Crystal record: Pb3Sn2CdTe6 (C2/m)

This crystal was built from Pb3Sn2HgTe6 (C2/m) by replacing Hg by Cd.

How was it computed?
The geometry is from r2SCAN (VASP, 450 eV cutoff) under symmetry constraints. Single-point runs followed with the hybrid HSE06 (VASP). Values from PBEsol (GPAW) and the machine-learned potential MACE-MPA-0 follow a separate relaxation.

Computing times, on virtual CPUs of a shared Intel Xeon server
Method | k-points | One run
r2SCAN (VASP) | 7×4×7 | not given
r2SCAN (GPAW) | 7×4×7 | 34 min on 8 CPUs
PBEsol (GPAW) | 7×4×7 | 9.2 min on 8 CPUs
HSE06 (VASP) | 4×2×4 | not given
MACE-MPA-0 | n/a | under 1 s on 1 CPU
One run is the wall time to compute the 12-atom cell from scratch, at fixed geometry with those k-points, plus any analysis of its bands, orbitals and charges, which differs between methods.

Spin-orbit coupling is left out of the properties listed below, though the crystal holds Pb and Te.

Where are the atoms?
The crystal is monoclinic (C2/m). Its primitive cell in POSCAR format:
Pb3Sn2CdTe6
1.0
0 4.5336 0
-2.0944 0 8.8253
9.8762 -2.2668 -0.0708
Sn Te Cd Pb
2 6 1 3
Direct
0.3348 0.1686 0.6696
0.6652 0.8314 0.3304
0.1598 0.5854 0.3197
0.8402 0.4146 0.6803
0.1687 0.0793 0.3374
0.8313 0.9207 0.6626
0.4996 0.2637 0.9992
0.5004 0.7363 0.0008
0 0.5 0
0 0 0
0.3332 0.6663 0.6665
0.6668 0.3337 0.3335

Cd has 6 Te at 3.07 to 3.12 Å; Sn has 6 Te at 3.16 to 3.19 Å.

What is known of its stability?
At 0 K, MACE-MPA-0 finds no imaginary vibration in a supercell of 24 atoms.

What does the calculation predict?
Property | Method and value
Band gap (eV) | r2SCAN gives 0.22, HSE06 gives 0.43, PBEsol gives 0.00
Formation energy (eV/atom) | r2SCAN gives −0.403, PBEsol gives −0.312, MACE-MPA-0 gives −0.367
Volume per atom (Å³) | r2SCAN gives 32.87, PBEsol gives 31.31, MACE-MPA-0 gives 33.39
Bulk modulus (GPa) | MACE-MPA-0 gives 38